Computed properties of Nb2RuTe4 (C2/m)

The starting structure is a calculated one from the Alexandria database (agm003462991).

Method
Our DFT code relaxed the cell in r2SCAN, with our DFT code's soft PAW datasets, plane waves to 500 eV, Gaussian smearing of 0.1 eV. That geometry also served for the hybrid HSE06 (our DFT code). A copy was also relaxed with PBEsol (our DFT code).

Computing times, on virtual CPUs of a shared AMD EPYC server
Method | k-points | One run
r2SCAN (our DFT code) | 10×6×10 | 1.8 min on 2 CPUs
r2SCAN (VASP) | 10×6×10 | not given
PBEsol (our DFT code) | 10×6×10 | 1.7 min on 1 CPU
r2SCAN+SOC (our DFT code) | 10×6×10 | 2 min on 4 CPUs
HSE06 (our DFT code) | 10×6×10 | 81 s on 16 CPUs
HISS (our DFT code) | 10×6×10 | 49 s on 16 CPUs
One run is the wall time to compute the 7-atom cell from scratch, at fixed geometry with those k-points, plus any analysis of its bands, orbitals and charges, which differs between methods.

HSE06 tends to make a metal's bands too wide and its moments too large, so a GGA is often nearer to measurement. The density of states is a broadened average over interpolated bands, and can be 20% or more from the value at the Fermi level itself.

Structure
data_Nb2RuTe4
_symmetry_space_group_name_H-M 'C2/m'
_symmetry_Int_Tables_number 12
_cell_length_a 14.185
_cell_length_b 3.778
_cell_length_c 6.737
_cell_angle_alpha 90
_cell_angle_beta 116.23
_cell_angle_gamma 90
loop_
_atom_site_label
_atom_site_fract_x
_atom_site_fract_y
_atom_site_fract_z
Nb1 0.2575 0 0.3255
Ru1 0 0 0
Te1 0.0951 0 0.4388
Te2 0.3665 0 0.0248

Properties
Property | Method and value
Formation energy (eV/atom) | r2SCAN gives −0.399, PBEsol gives −0.352
Volume per atom (Å³) | r2SCAN gives 23.13, PBEsol gives 22.12
Bulk modulus (GPa) | PBEsol gives 102
Density of states at E_F (states/eV per atom) | r2SCAN gives 0.41, HSE06 gives 0.28, PBEsol gives 0.53
Shear modulus (GPa) | PBEsol gives 52
Debye temperature from elasticity (K) | PBEsol gives 290

It has no band gap in r2SCAN, and the states at the Fermi level are mainly Nb d and Ru d. It has none in HSE06 or HISS either. The machine-learned potential SevenNet-l3i5 disagrees on the shear modulus, giving 30 GPa.

Stability
At 0 K, PBEsol finds no imaginary vibration at the zone centre, though the machine-learned potential SevenNet-l3i5 finds a vibration that is very soft or unstable.